Relaxed structures from a DFT study of Sr on Si's site in GeSi (F-43m)

They can include metastable forms and reference structures, such as a clean host or a free molecule. Learned potentials proposed many of the starting structures, and made any amorphous part.

A periodic cell (Ge27Si26Sr, charge +1, atomic moments summing to 0.5 μB), relaxed in r2SCAN:
54
Lattice="-8.3202 0 8.3202 0 8.3202 8.3202 -8.3202 8.3202 0" pbc="T T T"
Ge -2.934 5.642 2.796
Ge -0.473 3.216 2.902
Ge -4.841 7.564 3.319
Si -4.249 4.138 4.141
Si -9.801 9.712 4.083
Si -6.938 6.78 4.168
Ge -8.324 8.329 5.425
Ge -2.835 2.776 5.519
Ge -5.6 11.04 5.471
Ge -5.604 5.45 5.626
Ge -0.041 5.552 5.558
Ge -2.688 8.296 5.656
Si -9.743 6.936 6.792
Si -4.17 6.884 6.927
Si -12.556 9.688 6.853
Si -6.968 9.672 6.885
Si -9.746 12.456 6.91
Si -7.022 4.079 6.964
Ge -8.381 5.582 8.239
Ge -11.101 8.333 8.183
Ge -2.841 11.06 8.238
Ge -5.625 13.809 8.203
Ge -5.6 2.707 8.257
Ge -5.578 8.283 8.269
Ge -8.355 11.056 8.27
Ge -11.103 13.833 8.327
Ge -16.493 8.39 8.411
Si -9.889 4.279 9.541
Si -12.542 6.94 9.466
Si -9.74 9.666 9.648
Si -4.209 9.696 9.649
Si -6.966 12.447 9.649
Si -9.68 15.262 9.635
Si -6.983 6.92 9.653
Si -12.535 12.408 9.66
Sr -15.034 9.617 10.777
Ge -5.587 5.52 11.01
Ge -2.81 8.287 10.993
Ge -11.114 11.044 11.048
Ge -5.593 11.062 11.045
Ge -8.357 13.823 11.033
Ge -8.356 8.295 11.051
Si -6.976 9.687 12.436
Si -9.727 12.436 12.431
Si -12.522 15.237 12.392
Si -9.729 6.932 12.47
Si -15.305 12.527 12.453
Si -12.353 9.642 12.551
Ge -5.591 8.277 13.793
Ge -8.368 11.046 13.84
Ge -11.136 13.84 13.763
Si -12.526 12.459 15.148
Si -15.316 15.289 15.228
Si -9.627 9.67 15.339

A periodic cell (Ge27Si26Sr, charge +2), relaxed in HSE06:
54
Lattice="-8.3202 0 8.3202 0 8.3202 8.3202 -8.3202 8.3202 0" pbc="T T T"
Ge -8.142 8.283 0.175
Ge -2.842 5.634 2.804
Ge -0.558 3.135 3.34
Si -4.182 4.174 4.138
Si -6.953 6.955 4.086
Si -9.788 9.536 4.259
Ge -5.518 5.631 5.479
Ge -5.528 11.002 5.544
Ge -2.76 2.846 5.554
Ge -0.012 5.618 5.626
Ge -8.278 8.246 5.605
Si -6.913 4.198 6.82
Si -9.702 6.848 6.94
Si -4.13 6.955 6.923
Si -12.375 9.54 6.85
Si -6.927 9.682 6.957
Si -9.659 12.485 6.979
Ge -4.985 3.133 7.762
Ge -2.695 5.616 8.305
Ge -5.529 8.289 8.325
Ge -2.751 11.013 8.325
Ge -8.298 11.06 8.343
Ge -5.512 13.79 8.318
Ge -8.28 5.501 8.36
Ge -11.035 8.248 8.364
Si -9.82 4.199 9.727
Si -6.923 6.931 9.716
Si -12.554 6.957 9.686
Si -9.682 9.682 9.715
Si -4.162 9.686 9.72
Sr -15.264 10.906 9.7
Si -12.358 12.494 9.706
Si -6.923 12.46 9.717
Si -9.626 15.255 9.762
Ge -14.066 8.331 10.896
Ge -8.313 8.29 11.111
Ge -11.097 11.001 11.112
Ge -5.543 11.066 11.094
Ge -13.896 13.807 11.065
Ge -8.322 13.79 11.128
Ge -11.139 16.564 11.073
Si -12.57 9.595 12.39
Si -9.715 6.955 12.511
Si -6.917 9.687 12.476
Si -9.703 12.403 12.493
Si -12.473 15.156 12.488
Si -15.256 12.495 12.605
Ge -13.884 16.567 13.822
Ge -11.084 8.367 13.876
Ge -8.313 11.012 13.888
Ge -11.084 13.773 13.875
Si -12.467 12.405 15.257
Si -15.197 15.256 15.333
Si -9.606 9.608 15.353

A periodic cell (Ge27Si26Sr, charge +1, net moment 1 μB), relaxed in HSE06:
54
Lattice="-8.3202 0 8.3202 0 8.3202 8.3202 -8.3202 8.3202 0" pbc="T T T"
Ge -0.552 3.09 3.322
Si -4.185 4.18 4.133
Si -6.931 6.978 4.062
Si -9.801 9.524 4.256
Ge -5.546 5.631 5.467
Ge -5.531 10.998 5.533
Ge -2.782 2.83 5.56
Ge -8.284 8.234 5.59
Si -6.914 4.183 6.805
Si -9.699 6.837 6.938
Si -4.136 6.941 6.909
Si -12.398 9.509 6.86
Si -6.938 9.68 6.948
Si -9.675 12.499 6.964
Ge -4.975 3.119 7.741
Ge -2.692 5.632 8.318
Ge -5.535 8.282 8.312
Ge -2.757 11.004 8.306
Ge -8.309 11.071 8.329
Ge -5.528 13.821 8.308
Ge -8.285 5.474 8.35
Ge -11.043 8.226 8.364
Ge -16.44 8.391 8.513
Si -9.821 4.176 9.72
Si -6.929 6.917 9.704
Si -12.571 6.967 9.712
Si -9.688 9.679 9.702
Si -4.171 9.682 9.712
Sr -15.237 10.913 9.694
Si -12.353 12.498 9.686
Si -6.93 12.474 9.707
Si -9.612 15.294 9.715
Ge -14.07 8.401 10.883
Ge -11.16 5.622 11.095
Ge -8.322 8.278 11.101
Ge -11.104 11.001 11.105
Ge -5.551 11.071 11.087
Ge -13.9 13.787 11.056
Ge -8.329 13.823 11.109
Ge -11.14 16.554 11.062
Si -12.561 9.578 12.394
Si -9.725 6.94 12.503
Si -6.924 9.68 12.466
Si -9.7 12.412 12.473
Si -12.485 15.149 12.471
Si -15.271 12.488 12.598
Ge -13.899 16.548 13.819
Ge -8.319 5.62 13.938
Ge -11.091 8.361 13.866
Ge -8.328 11.006 13.878
Ge -11.092 13.77 13.867
Si -9.622 9.584 15.332
Si -12.485 12.409 15.257
Si -15.248 15.285 15.343

A periodic cell (Ge27Si26Sr), relaxed in HSE06:
54
Lattice="-8.3202 0 8.3202 0 8.3202 8.3202 -8.3202 8.3202 0" pbc="T T T"
Ge -2.842 5.607 2.77
Ge -0.533 3.051 3.308
Si -4.179 4.164 4.143
Si -6.918 6.984 4.063
Si -9.79 9.514 4.246
Ge -5.554 5.625 5.46
Ge -5.536 11 5.534
Ge -2.791 2.793 5.569
Ge -8.289 8.224 5.591
Ge -8.314 13.934 5.624
Si -6.904 4.177 6.8
Si -9.691 6.821 6.947
Si -4.142 6.928 6.913
Si -12.417 9.492 6.881
Si -6.942 9.673 6.949
Si -9.687 12.487 6.957
Ge -4.962 3.114 7.733
Ge -5.542 8.274 8.316
Ge -2.759 11.001 8.309
Ge -8.313 11.07 8.327
Ge -5.536 13.832 8.31
Ge -11.004 13.953 8.326
Ge -8.283 5.445 8.352
Ge -11.043 8.211 8.363
Ge -16.441 8.441 8.514
Si -9.821 4.166 9.731
Si -6.931 6.898 9.706
Si -12.569 6.966 9.731
Si -9.689 9.672 9.7
Si -4.173 9.673 9.715
Sr -15.22 10.907 9.685
Si -12.345 12.501 9.675
Si -6.932 12.471 9.708
Si -9.609 15.309 9.694
Ge -14.057 8.43 10.893
Ge -8.32 8.272 11.099
Ge -11.103 11.002 11.103
Ge -5.55 11.069 11.088
Ge -13.902 13.761 11.058
Ge -8.328 13.836 11.102
Ge -11.139 16.544 11.065
Si -12.549 9.571 12.408
Si -9.722 6.925 12.498
Si -6.92 9.671 12.467
Si -9.698 12.415 12.473
Si -12.494 15.137 12.464
Si -15.286 12.486 12.602
Ge -13.9 16.534 13.824
Ge -11.094 8.342 13.863
Ge -8.328 11.001 13.877
Ge -11.093 13.771 13.867
Si -9.637 9.57 15.321
Si -12.486 12.411 15.26
Si -15.274 15.294 15.348

A periodic cell (Ge27Si26Sr, charge -1, net moment 1 μB), relaxed in HSE06:
54
Lattice="-8.3202 0 8.3202 0 8.3202 8.3202 -8.3202 8.3202 0" pbc="T T T"
Ge -2.894 5.641 2.756
Ge -0.794 3.47 3.578
Si -6.882 6.913 4.093
Si -9.66 9.535 4.102
Si -4.163 4.14 4.151
Ge -5.561 5.529 5.513
Ge -8.277 8.21 5.545
Ge -2.783 8.32 5.55
Ge -11.017 11.046 5.462
Ge -5.539 11.01 5.523
Ge -8.302 13.958 5.659
Si -12.359 9.572 6.807
Si -6.888 4.098 6.882
Si -9.686 6.836 6.923
Si -4.149 6.887 6.919
Si -6.944 9.662 6.926
Si -9.699 12.458 6.922
Ge -13.567 11.098 8.027
Ge -8.28 5.459 8.32
Ge -11.065 8.231 8.316
Ge -5.539 8.27 8.306
Ge -2.748 11.007 8.315
Ge -8.322 11.054 8.312
Ge -11.058 13.847 8.323
Ge -5.542 13.826 8.313
Ge -16.476 8.393 8.524
Si -9.84 4.237 9.701
Si -6.929 6.895 9.702
Si -12.583 7 9.703
Si -9.702 9.658 9.691
Si -4.157 9.658 9.715
Si -12.423 12.42 9.662
Si -6.933 12.445 9.702
Si -9.644 15.225 9.655
Sr -15.549 10.806 9.987
Ge -14.071 8.401 10.92
Ge -13.861 13.779 11.047
Ge -11.096 16.522 11.044
Ge -8.323 8.27 11.096
Ge -11.114 10.993 11.101
Ge -5.544 11.051 11.092
Ge -8.325 13.811 11.101
Si -12.55 9.558 12.414
Si -9.727 6.918 12.497
Si -6.918 9.655 12.475
Si -9.693 12.383 12.473
Si -12.469 15.151 12.457
Si -15.243 12.558 12.607
Ge -13.861 16.548 13.837
Ge -8.324 10.99 13.893
Ge -11.083 13.764 13.858
Si -9.644 9.554 15.323
Si -12.484 12.412 15.26
Si -15.252 15.32 15.352

A periodic cell (Ge27Si26Sr, charge -2), relaxed in HSE06:
54
Lattice="-8.3202 0 8.3202 0 8.3202 8.3202 -8.3202 8.3202 0" pbc="T T T"
Ge -0.884 3.663 3.666
Si -6.861 6.91 4.099
Si -9.695 9.629 4.129
Si -4.145 4.142 4.161
Ge -5.564 5.507 5.518
Ge -8.283 8.242 5.507
Ge -11.09 11.004 5.532
Si -6.826 4.069 6.93
Si -9.666 6.863 6.91
Si -4.136 6.881 6.91
Si -12.434 9.623 6.883
Si -6.932 9.671 6.904
Si -9.702 12.454 6.897
Ge -8.255 5.471 8.285
Ge -11.067 8.244 8.295
Ge -5.524 8.281 8.292
Ge -13.773 10.928 8.262
Ge -2.719 11.025 8.314
Ge -8.317 11.059 8.296
Ge -11.057 13.817 8.321
Ge -5.525 13.813 8.3
Ge -16.484 8.313 8.463
Si -12.45 12.397 9.611
Si -9.658 15.206 9.64
Si -9.796 4.268 9.679
Si -6.912 6.901 9.692
Si -12.559 6.987 9.688
Si -9.699 9.664 9.681
Si -4.138 9.667 9.706
Si -6.924 12.443 9.697
Sr -15.814 10.581 10.162
Ge -14.031 8.372 10.914
Ge -13.813 13.792 11.021
Ge -11.062 16.55 11.048
Ge -11.194 5.643 11.072
Ge -8.306 8.287 11.084
Ge -11.112 11.016 11.08
Ge -5.527 11.057 11.092
Ge -8.314 13.817 11.098
Si -12.533 9.572 12.4
Si -12.447 15.176 12.443
Si -9.714 6.943 12.488
Si -6.903 9.66 12.479
Si -9.678 12.381 12.469
Si -15.214 12.562 12.529
Ge -13.854 11.03 13.813
Ge -11.064 13.783 13.848
Ge -13.837 16.557 13.843
Ge -11.098 8.334 13.867
Ge -8.292 11.011 13.904
Ge -16.611 13.934 13.933
Si -12.461 12.411 15.24
Si -9.627 9.562 15.309
Si -15.236 15.283 15.307

A periodic cell (Ge27Si26Sr, charge +2), relaxed in DD-RSH-CAM:
54
Lattice="-8.3202 0 8.3202 0 8.3202 8.3202 -8.3202 8.3202 0" pbc="T T T"
Ge -8.126 8.295 0.191
Ge -2.844 5.636 2.801
Ge -0.565 3.137 3.345
Si -4.181 4.174 4.138
Si -6.952 6.96 4.08
Si -9.788 9.528 4.26
Ge -5.521 5.632 5.477
Ge -5.526 10.998 5.541
Ge -2.76 2.841 5.554
Ge -0.009 5.619 5.627
Ge -8.274 8.243 5.607
Si -6.915 4.197 6.822
Si -12.374 9.532 6.85
Si -9.701 6.847 6.941
Si -4.127 6.954 6.921
Si -6.925 9.683 6.958
Si -9.659 12.485 6.979
Ge -4.98 3.135 7.755
Ge -2.694 5.617 8.309
Ge -5.527 8.288 8.324
Ge -2.747 11.01 8.324
Ge -8.297 11.06 8.344
Ge -5.51 13.788 8.316
Ge -8.279 5.502 8.361
Ge -11.033 8.245 8.367
Si -9.818 4.199 9.725
Si -6.923 6.933 9.716
Si -12.561 6.962 9.687
Si -9.681 9.683 9.716
Si -4.163 9.687 9.719
Sr -15.265 10.926 9.699
Si -12.36 12.491 9.708
Si -6.923 12.462 9.717
Si -9.621 15.259 9.762
Ge -14.082 8.344 10.88
Ge -8.314 8.288 11.113
Ge -11.101 10.996 11.115
Ge -5.544 11.067 11.094
Ge -13.897 13.805 11.064
Ge -8.324 13.787 11.13
Ge -11.142 16.561 11.07
Si -12.578 9.588 12.383
Si -9.717 6.955 12.513
Si -6.918 9.688 12.476
Si -9.704 12.399 12.494
Si -12.475 15.154 12.486
Si -15.254 12.492 12.603
Ge -13.887 16.565 13.82
Ge -11.083 8.374 13.877
Ge -8.315 11.009 13.891
Ge -11.084 13.772 13.875
Si -12.466 12.401 15.256
Si -15.197 15.26 15.338
Si -9.598 9.602 15.361

A periodic cell (Ge27Si26Sr, charge +1, net moment 1 μB), relaxed in DD-RSH-CAM:
54
Lattice="-8.3202 0 8.3202 0 8.3202 8.3202 -8.3202 8.3202 0" pbc="T T T"
Ge -0.558 3.093 3.328
Si -4.184 4.179 4.135
Si -6.931 6.982 4.057
Si -9.802 9.515 4.257
Ge -5.548 5.633 5.465
Ge -5.529 10.995 5.529
Ge -2.783 2.824 5.56
Ge -8.281 8.232 5.593
Si -6.917 4.183 6.807
Si -9.699 6.835 6.939
Si -4.135 6.941 6.907
Si -12.397 9.502 6.86
Si -6.937 9.681 6.949
Si -9.676 12.498 6.963
Ge -4.969 3.123 7.734
Ge -2.691 5.634 8.32
Ge -5.534 8.281 8.311
Ge -2.753 11.001 8.304
Ge -8.309 11.071 8.329
Ge -5.526 13.819 8.306
Ge -8.284 5.474 8.351
Ge -11.041 8.223 8.367
Ge -16.425 8.4 8.529
Si -9.819 4.175 9.717
Si -6.929 6.918 9.704
Si -12.576 6.971 9.712
Si -9.688 9.68 9.704
Si -4.171 9.684 9.71
Sr -15.236 10.936 9.694
Si -12.355 12.497 9.688
Si -6.93 12.475 9.707
Si -9.607 15.298 9.715
Ge -14.085 8.41 10.867
Ge -11.161 5.623 11.093
Ge -8.323 8.277 11.102
Ge -11.108 10.997 11.107
Ge -5.551 11.072 11.087
Ge -13.901 13.786 11.055
Ge -8.33 13.821 11.111
Ge -11.143 16.552 11.059
Si -12.569 9.571 12.386
Si -9.727 6.94 12.504
Si -6.925 9.681 12.466
Si -9.702 12.408 12.474
Si -12.487 15.146 12.47
Si -15.269 12.487 12.596
Ge -13.902 16.546 13.816
Ge -8.317 5.622 13.939
Ge -11.091 8.366 13.865
Ge -8.33 11.003 13.882
Ge -11.092 13.769 13.867
Si -9.614 9.577 15.34
Si -12.483 12.405 15.255
Si -15.248 15.289 15.348

A periodic cell (Ge27Si26Sr), relaxed in DD-RSH-CAM:
54
Lattice="-8.3202 0 8.3202 0 8.3202 8.3202 -8.3202 8.3202 0" pbc="T T T"
Ge -2.841 5.608 2.768
Ge -0.54 3.054 3.315
Si -4.177 4.164 4.145
Si -6.916 6.988 4.057
Si -9.794 9.505 4.249
Ge -5.556 5.626 5.46
Ge -5.533 10.996 5.531
Ge -2.791 2.787 5.569
Ge -8.285 8.22 5.593
Ge -8.313 13.935 5.624
Si -6.908 4.176 6.802
Si -9.691 6.819 6.947
Si -4.14 6.927 6.911
Si -12.415 9.484 6.88
Si -6.941 9.674 6.949
Si -9.688 12.487 6.955
Ge -4.954 3.12 7.725
Ge -5.541 8.272 8.315
Ge -2.755 10.998 8.306
Ge -8.314 11.07 8.326
Ge -5.535 13.831 8.309
Ge -11.003 13.954 8.328
Ge -8.283 5.447 8.353
Ge -11.042 8.207 8.368
Ge -16.425 8.452 8.53
Si -9.817 4.165 9.727
Si -6.931 6.9 9.706
Si -12.574 6.969 9.734
Si -9.688 9.673 9.701
Si -4.173 9.674 9.713
Sr -15.219 10.933 9.685
Si -12.348 12.501 9.678
Si -6.932 12.472 9.708
Si -9.603 15.313 9.692
Ge -14.073 8.441 10.877
Ge -8.321 8.271 11.1
Ge -11.107 10.998 11.106
Ge -5.55 11.069 11.089
Ge -13.903 13.762 11.057
Ge -8.329 13.835 11.103
Ge -11.141 16.54 11.061
Si -12.557 9.562 12.4
Si -9.724 6.925 12.499
Si -6.921 9.672 12.467
Si -9.698 12.412 12.473
Si -12.495 15.135 12.464
Si -15.282 12.486 12.599
Ge -13.903 16.53 13.823
Ge -11.095 8.347 13.863
Ge -8.331 10.997 13.881
Ge -11.093 13.77 13.867
Si -9.63 9.562 15.328
Si -12.486 12.408 15.26
Si -15.276 15.297 15.354

A periodic cell (Ge27Si26Sr, charge -1, net moment 1 μB), relaxed in DD-RSH-CAM:
54
Lattice="-8.3202 0 8.3202 0 8.3202 8.3202 -8.3202 8.3202 0" pbc="T T T"
Ge -2.897 5.641 2.757
Ge -0.799 3.481 3.584
Si -6.879 6.917 4.088
Si -9.651 9.534 4.092
Si -4.164 4.14 4.155
Ge -5.566 5.528 5.515
Ge -8.275 8.209 5.543
Ge -11.014 11.043 5.457
Ge -5.538 11.006 5.519
Ge -2.783 8.324 5.55
Ge -8.304 13.959 5.662
Si -12.351 9.56 6.798
Si -6.891 4.093 6.888
Si -9.685 6.836 6.922
Si -4.148 6.886 6.918
Si -6.945 9.663 6.926
Si -9.704 12.458 6.922
Ge -13.562 11.089 8.022
Ge -8.279 5.46 8.321
Ge -11.062 8.227 8.319
Ge -5.537 8.27 8.305
Ge -2.744 11.003 8.314
Ge -8.324 11.056 8.312
Ge -11.06 13.845 8.328
Ge -5.54 13.824 8.311
Ge -16.46 8.404 8.54
Si -9.84 4.237 9.699
Si -6.929 6.898 9.702
Si -12.589 7.004 9.704
Si -9.702 9.659 9.692
Si -4.157 9.659 9.715
Si -12.428 12.416 9.666
Si -6.933 12.446 9.703
Si -9.639 15.228 9.653
Sr -15.552 10.831 9.99
Ge -14.087 8.412 10.904
Ge -13.862 13.78 11.046
Ge -11.095 16.52 11.041
Ge -8.324 8.27 11.097
Ge -11.117 10.989 11.104
Ge -5.544 11.053 11.093
Ge -8.326 13.812 11.102
Si -12.558 9.55 12.406
Si -9.729 6.919 12.499
Si -6.919 9.656 12.476
Si -9.693 12.381 12.473
Si -12.467 15.15 12.456
Si -15.24 12.56 12.606
Ge -13.864 16.543 13.834
Ge -8.326 10.986 13.897
Ge -11.083 13.762 13.859
Si -9.637 9.546 15.331
Si -12.483 12.408 15.259
Si -15.253 15.324 15.358

A periodic cell (Ge27Si26Sr, charge -2), relaxed in DD-RSH-CAM:
54
Lattice="-8.3202 0 8.3202 0 8.3202 8.3202 -8.3202 8.3202 0" pbc="T T T"
Ge -0.891 3.674 3.672
Si -6.856 6.916 4.093
Si -9.685 9.632 4.119
Si -4.147 4.144 4.165
Ge -5.572 5.506 5.521
Ge -8.28 8.242 5.504
Ge -11.087 11.002 5.528
Si -6.824 4.06 6.938
Si -9.662 6.862 6.909
Si -4.135 6.878 6.908
Si -12.428 9.614 6.876
Si -6.933 9.672 6.904
Si -9.706 12.456 6.898
Ge -8.251 5.467 8.287
Ge -11.063 8.24 8.297
Ge -5.523 8.28 8.29
Ge -13.773 10.907 8.264
Ge -2.713 11.021 8.314
Ge -8.319 11.06 8.296
Ge -11.059 13.815 8.327
Ge -5.523 13.809 8.299
Ge -16.467 8.322 8.476
Si -12.455 12.39 9.611
Si -9.652 15.21 9.639
Si -9.797 4.27 9.68
Si -6.912 6.903 9.692
Si -12.563 6.99 9.687
Si -9.7 9.666 9.682
Si -4.138 9.668 9.705
Si -6.926 12.444 9.698
Sr -15.82 10.608 10.165
Ge -14.045 8.385 10.895
Ge -13.815 13.79 11.018
Ge -11.06 16.551 11.045
Ge -11.198 5.645 11.077
Ge -8.306 8.288 11.085
Ge -11.116 11.014 11.083
Ge -5.527 11.059 11.093
Ge -8.315 13.82 11.101
Si -12.54 9.564 12.392
Si -12.446 15.174 12.44
Si -9.716 6.947 12.491
Si -6.904 9.662 12.479
Si -9.678 12.379 12.469
Si -15.215 12.561 12.527
Ge -13.854 11.025 13.809
Ge -11.064 13.781 13.848
Ge -13.839 16.553 13.839
Ge -11.1 8.34 13.868
Ge -8.293 11.009 13.908
Ge -16.614 13.934 13.935
Si -12.46 12.405 15.239
Si -9.619 9.556 15.316
Si -15.235 15.284 15.31

A periodic cell (Ge27Si26Sr, charge -1, atomic moments summing to 0.5 μB), relaxed in r2SCAN:
54
Lattice="-8.3202 0 8.3202 0 8.3202 8.3202 -8.3202 8.3202 0" pbc="T T T"
Ge -2.804 5.53 2.764
Ge -0.293 2.784 3.072
Si -6.936 6.993 4.063
Si -4.167 4.139 4.159
Si -9.832 9.581 4.283
Ge -5.561 5.636 5.434
Ge -5.542 10.991 5.523
Ge -8.328 8.234 5.572
Ge -11.179 11.048 5.63
Ge -8.312 13.848 5.588
Si -6.94 4.23 6.806
Si -4.138 6.923 6.912
Si -6.949 9.654 6.938
Si -9.712 12.459 6.944
Si -9.714 6.834 6.955
Si -12.532 9.53 6.984
Ge -4.752 3.461 7.525
Ge -5.544 8.27 8.319
Ge -2.75 10.995 8.317
Ge -8.325 11.052 8.32
Ge -5.54 13.809 8.315
Ge -10.977 13.964 8.339
Ge -8.32 5.457 8.362
Ge -11.089 8.209 8.365
Ge -16.435 8.397 8.487
Sr -14.966 10.794 9.435
Si -6.937 6.893 9.712
Si -9.71 9.66 9.701
Si -4.163 9.655 9.723
Si -6.935 12.442 9.71
Si -12.353 12.56 9.714
Si -9.607 15.325 9.711
Si -9.757 4.099 9.752
Si -12.541 6.907 9.755
Ge -14.03 8.386 10.895
Ge -8.328 8.271 11.106
Ge -11.116 11.015 11.099
Ge -5.546 11.051 11.099
Ge -13.911 13.778 11.098
Ge -8.327 13.827 11.098
Ge -11.123 16.552 11.105
Si -12.543 9.561 12.407
Si -9.716 6.888 12.495
Si -6.921 9.658 12.489
Si -15.3 12.42 12.538
Si -9.702 12.416 12.479
Si -12.504 15.152 12.491
Ge -11.085 8.326 13.858
Ge -8.325 11.011 13.891
Ge -11.106 13.768 13.879
Ge -13.913 16.523 13.869
Si -9.636 9.562 15.32
Si -12.491 12.382 15.264
Si -15.301 15.226 15.319
